Sc2Ru3Cu3C2 (Pmmm)

Sc2Ru3Cu3C2 was derived from Sc2Ru3Ni3C2 (P-4m2; itself made from ScCo3C by substitution) by replacing Ni by Cu, then rearranging the Cu and Ru atoms into a pattern of space group Pmmm.

How was it computed?
PBE: plane-wave DFT (VASP), gave the structure
PET-MAD-S 1.6: machine-learned potential, relaxed for itself

Computing times, on virtual CPUs of a shared Intel Xeon (Granite Rapids) server
Method | k-points | One run
PBE (VASP) | 8×8×4 | 2.3 min on 6 CPUs
PET-MAD-S 1.6 | n/a | under 1 s on 1 CPU
One run is the wall time to compute the 10-atom cell from scratch, at fixed geometry with those k-points, plus any analysis of its bands, orbitals and charges, which differs between methods.

A machine-learned potential finds that this structure, once disturbed, distorts and gains at least 7 meV per atom. The density of states is a broadened average over interpolated bands, and can be 20% or more from the value at the Fermi level itself. The formation energy's elemental references include diamond-cubic C.

Where are the atoms?
data_Sc2Ru3Cu3C2
_symmetry_space_group_name_H-M 'Pmmm'
_symmetry_Int_Tables_number 47
_cell_length_a 4.075
_cell_length_b 4.094
_cell_length_c 7.915
_cell_angle_alpha 90
_cell_angle_beta 90
_cell_angle_gamma 90
loop_
_atom_site_label
_atom_site_fract_x
_atom_site_fract_y
_atom_site_fract_z
C1 0.5 0.5 0
C2 0.5 0.5 0.5
Sc1 0 0 0.2619
Cu1 0.5 0.5 0.2485
Cu2 0 0.5 0
Ru1 0.5 0 0.5
Ru2 0.5 0 0
Ru3 0 0.5 0.5

What does the calculation predict?
Formation energy (eV/atom): PBE gives −0.080, PET-MAD-S 1.6 gives −0.100
Volume per atom (Å³): PBE gives 13.21, PET-MAD-S 1.6 gives 12.98
Bulk modulus (GPa): PET-MAD-S 1.6 gives 173
Density of states at E_F (states/eV per atom): PBE gives 0.41

It has no band gap in PBE.

What is known of its stability?
At 0 K, PET-MAD-S 1.6 finds no imaginary vibration in a supercell of 40 atoms. In PBE another ordering, of space group P4mm, lies 18 meV/atom lower.